Relaxed structures: BaZnOS

In BaZnOS, every Ba atom was replaced by Ca or Sr. Each began in the structure of BaZnOS, and the atoms and the lattice relaxed within its symmetry.

BaZnOS (P63mc), relaxed in r2SCAN (VASP):
{"group": "P6_3mc", "cell": {"a": 4.055, "c": 12.064}, "sites": [["Ba", "2b", "1/3", "2/3", 0.0015], ["O", "2a", 0, 0, 0.0751], ["S", "2b", "1/3", "2/3", 0.2963], ["Zn", "2a", 0, 0, 0.2321]]}

BaZnOS (P63mc), relaxed in PBEsol (VASP):
{"group": "P6_3mc", "cell": {"a": 4.022, "c": 11.9}, "sites": [["Ba", "2b", "1/3", "2/3", 0.0011], ["O", "2a", 0, 0, 0.0739], ["S", "2b", "1/3", "2/3", 0.297], ["Zn", "2a", 0, 0, 0.233]]}

BaZnOS (P63mc), relaxed in MS0 (VASP):
{"group": "P6_3mc", "cell": {"a": 4.058, "c": 12.089}, "sites": [["Ba", "2b", "1/3", "2/3", 0.0032], ["O", "2a", 0, 0, 0.0746], ["S", "2b", "1/3", "2/3", 0.2957], ["Zn", "2a", 0, 0, 0.2315]]}

CaZnOS (P63mc), relaxed in r2SCAN (VASP):
{"group": "P6_3mc", "cell": {"a": 3.757, "c": 11.351}, "sites": [["Ca", "2b", "1/3", "2/3", 0.0005], ["O", "2a", 0, 0, 0.0626], ["S", "2b", "1/3", "2/3", 0.3116], ["Zn", "2a", 0, 0, 0.2303]]}

CaZnOS (P63mc), relaxed in MS0 (VASP):
{"group": "P6_3mc", "cell": {"a": 3.774, "c": 11.382}, "sites": [["Ca", "2b", "1/3", "2/3", 0], ["O", "2a", 0, 0, 0.0633], ["S", "2b", "1/3", "2/3", 0.3121], ["Zn", "2a", 0, 0, 0.2297]]}

SrZnOS (P63mc), relaxed in PBEsol (VASP) (doubtful: two programs disagree under PBEsol):
{"group": "P6_3mc", "cell": {"a": 3.888, "c": 11.51}, "sites": [["O", "2a", 0, 0, 0.0677], ["S", "2b", "1/3", "2/3", 0.3051], ["Sr", "2b", "1/3", "2/3", 0.0001], ["Zn", "2a", 0, 0, 0.2321]]}

SrZnOS (P63mc), relaxed in MS0 (VASP):
{"group": "P6_3mc", "cell": {"a": 3.916, "c": 11.679}, "sites": [["O", "2a", 0, 0, 0.069], ["S", "2b", "1/3", "2/3", 0.3046], ["Sr", "2b", "1/3", "2/3", 0.0004], ["Zn", "2a", 0, 0, 0.231]]}

SrZnOS (P63mc), held on the lattice of BaZnOS, relaxed in r2SCAN (VASP) (doubtful: two programs disagree under PBEsol):
{"group": "P6_3mc", "cell": {"a": 4.055, "c": 12.065}, "sites": [["O", "2a", 0, 0, 0.0697], ["S", "2b", "1/3", "2/3", 0.2997], ["Sr", "2b", "1/3", "2/3", 0.0068], ["Zn", "2a", 0, 0, 0.2288]]}

SrZnOS (P63mc), held on the lattice of BaZnOS, relaxed in PBEsol (VASP) (doubtful: two programs disagree under PBEsol):
{"group": "P6_3mc", "cell": {"a": 4.022, "c": 11.9}, "sites": [["O", "2a", 0, 0, 0.0685], ["S", "2b", "1/3", "2/3", 0.3002], ["Sr", "2b", "1/3", "2/3", 0.0066], ["Zn", "2a", 0, 0, 0.2297]]}

SrZnOS (P63mc), held on the lattice of BaZnOS, relaxed in MS0 (VASP):
{"group": "P6_3mc", "cell": {"a": 4.058, "c": 12.089}, "sites": [["O", "2a", 0, 0, 0.0697], ["S", "2b", "1/3", "2/3", 0.2995], ["Sr", "2b", "1/3", "2/3", 0.0072], ["Zn", "2a", 0, 0, 0.2286]]}
